Magnetic moments of Eu3Al2P4 (C2/c)

The starting structure is Materials Project mp-1205409.

VASP relaxed the atoms and the lattice in PBE+U, with PBE PAW potentials (Al, P, Eu), a 520 eV cutoff, Gaussian smearing of 0.1 eV, U = 6 eV on Eu f and 3×3×4 k-points along the computed cell's own vectors. The spins are collinear and spin–orbit coupling is left out, so no moment has an orbital part. An atom's moment is the part within a sphere round it, so the atoms' moments needn't add up to the cell's. In a test, a search of spin orders like the one below ended with antiparallel spins for three in four known antiferromagnets, and with parallel ones for seven in eight ferromagnets.

Computing times, on virtual CPUs of a shared server
Method | k-points | Work | Runs | Total CPU time
PBE+U (VASP) | 3×3×4 | 1 cell of 18 atoms, relaxed | 6 | 24 h
A total includes any relaxation, mostly from another method's geometry, and further runs for band edges, spin states, other properties or references, whose cells and meshes can differ.

The PBE+U formation energy is against the pure elements, each relaxed by the same method, and has no fitted corrections. In a test on known compounds, such values lay typically 0.05 eV per atom from measured enthalpies, and over 0.18 in one case of ten. It doesn't show whether the crystal is stable against other compounds.

The crystal is monoclinic (C2/c). Its 18-atom cell in fractional coordinates:
a, b, c = 8.278, 8.278, 6.642 Å; α, β, γ = 90.53°, 90.53°, 75.51°
Al 0.5809 0.8284 0.9179
Al 0.1716 0.4191 0.5821
Al 0.4191 0.1716 0.0821
Al 0.8284 0.5809 0.4179
P 0.7071 0.0592 0.9754
P 0.9408 0.2929 0.5246
P 0.2929 0.9408 0.0246
P 0.0592 0.7071 0.4754
P 0.5778 0.7406 0.5744
P 0.2594 0.4222 0.9256
P 0.4222 0.2594 0.4256
P 0.7406 0.5778 0.0744
Eu 0.7481 0.0071 0.4574
Eu 0.9929 0.2519 0.0426
Eu 0.2519 0.9929 0.5426
Eu 0.0071 0.7481 0.9574
Eu 0.5988 0.4012 0.75
Eu 0.4012 0.5988 0.25

Spin moments in μB, in the same order of atoms:
PBE+U: 0.00 0.00 0.00 0.00 −0.04 −0.04 −0.04 −0.04 −0.04 −0.04 −0.04 −0.04 6.73 6.73 6.73 6.73 6.72 6.72

Property | Method and value
Net spin moment of the 18-atom cell | PBE+U gives 42.00 μB
Formation energy | PBE+U gives −1.018 eV/atom
Volume | PBE+U gives 24.48 Å³ per atom

In PBE+U the state given has parallel spins, and a gap at the computed k-points. Its spins started with sizes of 7 μB on Eu. The crystal was first relaxed from a start with parallel spins, and two other patterns of signs were then tried at that geometry. The first state is the one given. The nearest other had antiparallel spins that don't cancel, with a net moment of 28.00 μB for this cell, and lay 2 meV per atom of Eu above it. So small a difference leaves the true order open. The relaxation kept the symmetry of the atoms and their starting spins. Any distortions of under 0.02 Å were then averaged out.